Relaxed structures: Pb2TiSnO6

In Pb2TiSnO6, every Pb atom was replaced by Ca, Sr or Ba. Each began in the structure of Pb2TiSnO6, and the atoms and the lattice relaxed within its symmetry.

Ba2TiSnO6 (Amm2), held on the lattice of Pb2TiSnO6, relaxed in PBE (VASP):
{"group": "Amm2", "cell": {"a": 3.999, "b": 7.997, "c": 8.693}, "sites": [["Ba", "4d", 0, 0.2408, 0.2221], ["O", "2a", 0, 0, 0.5004], ["O", "2a", 0, 0, 0.9764], ["O", "2b", 0.5, 0, 0.2403], ["O", "2b", 0.5, 0, 0.7413], ["O", "4e", 0.5, 0.2407, 0.9866], ["Sn", "2b", 0.5, 0, 0.477], ["Ti", "2b", 0.5, 0, 0.9568]]}
